Relaxed structures: Sc6Au5Ga

Films of Sc6Au5Ga with (010) faces were cut to different thicknesses. Each has the bulk's composition, and bare surfaces. Indices refer to the conventional cell of the ordered crystal (Cmmm). On the cubic axes of the simpler crystal in which Ga and Au aren't told apart, (010) is of the type {110}. The in-plane lattice was held at the bulk's, and all atoms relaxed.

Sc6Au5Ga (Cmmm), relaxed in PBEsol:
{"group": "Cmmm", "cell": {"a": 4.71, "b": 14.256, "c": 6.737}, "sites": [["Au", "2b", 0, 0.5, 0], ["Au", "4i", 0, 0.1723, 0], ["Au", "4j", 0, 0.1527, 0.5], ["Ga", "2c", 0, 0.5, 0.5], ["Sc", "4k", 0, 0, 0.2427], ["Sc", "8n", 0, 0.333, 0.2532]]}

The (010) surface of Sc6Au5Ga (Cmmm), 7.1 Å film, relaxed in r2SCAN:
12
Lattice="6.8114 0 0 0 4.7422 0 0 0 17.9346" pbc="T T F"
Sc 1.71 0 6.58
Sc 5.101 0 6.58
Au 0 2.371 6.747
Au 3.406 2.371 6.807
Au 0 0 8.967
Ga 3.406 0 8.967
Sc 1.685 2.371 8.967
Sc 5.126 2.371 8.967
Au 3.406 2.371 11.127
Au 0 2.371 11.188
Sc 1.71 0 11.354
Sc 5.101 0 11.354

The (010) surface of Sc6Au5Ga (Cmmm), 7.1 Å film, relaxed in PBEsol:
12
Lattice="6.7381 0 0 0 4.7098 0 0 0 17.9346" pbc="T T F"
Sc 1.692 0 6.584
Sc 5.046 0 6.584
Au 0 2.355 6.764
Au 3.369 2.355 6.82
Au 0 0 8.967
Ga 3.369 0 8.967
Sc 1.667 2.355 8.967
Sc 5.071 2.355 8.967
Au 3.369 2.355 11.115
Au 0 2.355 11.171
Sc 1.692 0 11.351
Sc 5.046 0 11.351

The (010) surface of Sc6Au5Ga (Cmmm), 14.3 Å film, relaxed in r2SCAN:
24
Lattice="6.8114 0 0 0 4.7422 0 0 0 25.0624" pbc="T T F"
Sc 1.711 0 6.5
Sc 5.101 0 6.5
Au 0 2.371 6.747
Au 3.406 2.371 6.82
Au 0 0 8.741
Ga 3.406 0 8.831
Sc 1.682 2.371 8.994
Sc 5.13 2.371 8.994
Sc 1.705 0 11.277
Sc 5.107 0 11.277
Au 3.406 2.371 11.425
Au 0 2.371 11.455
Au 0 0 13.607
Au 3.406 0 13.637
Sc 1.705 2.371 13.785
Sc 5.107 2.371 13.785
Sc 1.682 0 16.069
Sc 5.13 0 16.069
Ga 3.406 2.371 16.232
Au 0 2.371 16.321
Au 3.406 0 18.243
Au 0 0 18.316
Sc 1.711 2.371 18.562
Sc 5.101 2.371 18.562

The (010) surface of Sc6Au5Ga (Cmmm), 14.3 Å film, relaxed in PBEsol:
24
Lattice="6.7381 0 0 0 4.7098 0 0 0 25.0624" pbc="T T F"
Sc 1.693 0 6.521
Sc 5.046 0 6.521
Au 0 2.355 6.794
Au 3.369 2.355 6.87
Au 0 0 8.755
Ga 3.369 0 8.841
Sc 1.663 2.355 9.026
Sc 5.075 2.355 9.026
Sc 1.685 0 11.276
Sc 5.053 0 11.276
Au 3.369 2.355 11.445
Au 0 2.355 11.475
Au 0 0 13.587
Au 3.369 0 13.618
Sc 1.685 2.355 13.786
Sc 5.053 2.355 13.786
Sc 1.663 0 16.037
Sc 5.075 0 16.037
Ga 3.369 2.355 16.222
Au 0 2.355 16.307
Au 3.369 0 18.193
Au 0 0 18.268
Sc 1.693 2.355 18.541
Sc 5.046 2.355 18.541

The (010) surface of Sc6Au5Ga (Cmmm), 21.4 Å film, relaxed in r2SCAN:
36
Lattice="6.8114 0 0 0 4.7422 0 0 0 32.1902" pbc="T T F"
Sc 1.708 0 6.507
Sc 5.104 0 6.507
Au 0 2.371 6.697
Au 3.406 2.371 6.809
Au 0 0 8.752
Ga 3.406 0 8.874
Sc 1.663 2.371 8.953
Sc 5.148 2.371 8.953
Au 3.406 2.371 11.192
Sc 1.705 0 11.3
Sc 5.107 0 11.3
Au 0 2.371 11.443
Au 0 0 13.634
Sc 1.72 2.371 13.711
Sc 5.091 2.371 13.711
Au 3.406 0 13.841
Sc 1.666 0 16.095
Sc 5.146 0 16.095
Au 0 2.371 16.095
Ga 3.406 2.371 16.095
Au 3.406 0 18.349
Sc 1.72 2.371 18.479
Sc 5.091 2.371 18.479
Au 0 0 18.556
Au 0 2.371 20.748
Sc 1.705 0 20.89
Sc 5.107 0 20.89
Au 3.406 2.371 20.998
Sc 1.663 2.371 23.237
Sc 5.148 2.371 23.237
Ga 3.406 0 23.316
Au 0 0 23.438
Au 3.406 2.371 25.381
Au 0 2.371 25.493
Sc 1.708 0 25.683
Sc 5.104 0 25.683

The (010) surface of Sc6Au5Ga (Cmmm), 21.4 Å film, relaxed in PBEsol:
36
Lattice="6.7381 0 0 0 4.7098 0 0 0 32.1902" pbc="T T F"
Sc 1.691 0 6.558
Sc 5.047 0 6.558
Au 0 2.355 6.77
Au 3.369 2.355 6.879
Au 0 0 8.803
Ga 3.369 0 8.915
Sc 1.646 2.355 9.008
Sc 5.092 2.355 9.008
Au 3.369 2.355 11.233
Sc 1.689 0 11.332
Sc 5.049 0 11.332
Au 0 2.355 11.471
Au 0 0 13.651
Sc 1.703 2.355 13.727
Sc 5.035 2.355 13.727
Au 3.369 0 13.858
Sc 1.647 0 16.095
Sc 5.092 0 16.095
Au 0 2.355 16.095
Ga 3.369 2.355 16.095
Au 3.369 0 18.332
Au 0 0 18.539
Sc 1.703 2.355 18.463
Sc 5.035 2.355 18.463
Au 0 2.355 20.719
Sc 1.689 0 20.858
Sc 5.049 0 20.858
Au 3.369 2.355 20.957
Sc 1.646 2.355 23.182
Sc 5.092 2.355 23.182
Ga 3.369 0 23.275
Au 0 0 23.387
Au 3.369 2.355 25.311
Au 0 2.355 25.42
Sc 1.691 0 25.632
Sc 5.047 0 25.632
